Monoclinic Ta6Ru5Rh from first principles

The starting structure is a calculated one from the Alexandria database (agm006074867).

How was it computed?
Structure relaxed by r2SCAN in our DFT code. Also run on that structure: the hybrid HSE06 (our DFT code). Relaxed separately: PBEsol (our DFT code) and the machine-learned potential PET-OMAD-S.

Computing times, on virtual CPUs of a shared AMD EPYC server
Method | k-points | One run
r2SCAN (our DFT code) | 8×6×8 | 2 min on 2 CPUs
r2SCAN (VASP) | 8×6×8 | not given
PBEsol (our DFT code) | 8×6×8 | 2.4 min on 1 CPU
r2SCAN+SOC (our DFT code) | 8×6×8 | 2 min on 6 CPUs
MS1 (VASP) | 8×6×8 | not given
HSE06 (our DFT code) | 8×6×8 | 87 s on 16 CPUs
PET-OMAD-S | n/a | under 1 s on 1 CPU
One run is the wall time to compute the 12-atom cell from scratch, at fixed geometry with those k-points, plus any analysis of its bands, orbitals and charges, which differs between methods.

HSE06 tends to make a metal's bands too wide and its moments too large, so a GGA is often nearer to measurement. The density of states is a broadened average over interpolated bands, and can be 20% or more from the value at the Fermi level itself.

Where are the atoms?
Monoclinic, C2/m (No. 12), with a = 14.343 Å, b = 4.313 Å, c = 6.994 Å, β = 119.2°
Ru 2a (0, 0, 0), 4i (0.6672, 0, 0.199), 4i (0.3368, 0, 0.370)
Rh 2c (0, 0, 1/2)
Ta 4i (0.1591, 0, 0.406), 4i (0.8194, 0, 0.070), 4i (0.4757, 0, 0.220)

What does the calculation predict?
Property | r2SCAN | HSE06 | PBEsol | PET-OMAD-S
Formation energy (eV/atom) | −0.427 | n/a | −0.366 | −0.371
Volume per atom (Å³) | 15.74 | n/a | 15.50 | 15.49
Bulk modulus (GPa) | n/a | n/a | 271 | 257
Density of states within 0.4 eV of E_F (states/eV per atom) | 0.59 | 0.46 | 0.63 | n/a
Shear modulus (GPa) | n/a | n/a | 96 | 97
Debye temperature from elasticity (K) | n/a | n/a | 337 | 339
Highest phonon at Γ (cm⁻¹) | n/a | n/a | 233 | 235

It has no band gap in r2SCAN, and the states at the Fermi level are mainly Ta d and Ru d. It has none in HSE06 either.

What is known of its stability?
At 0 K, PBEsol finds it unstable, with imaginary vibration at the zone centre (down to 48i cm⁻¹).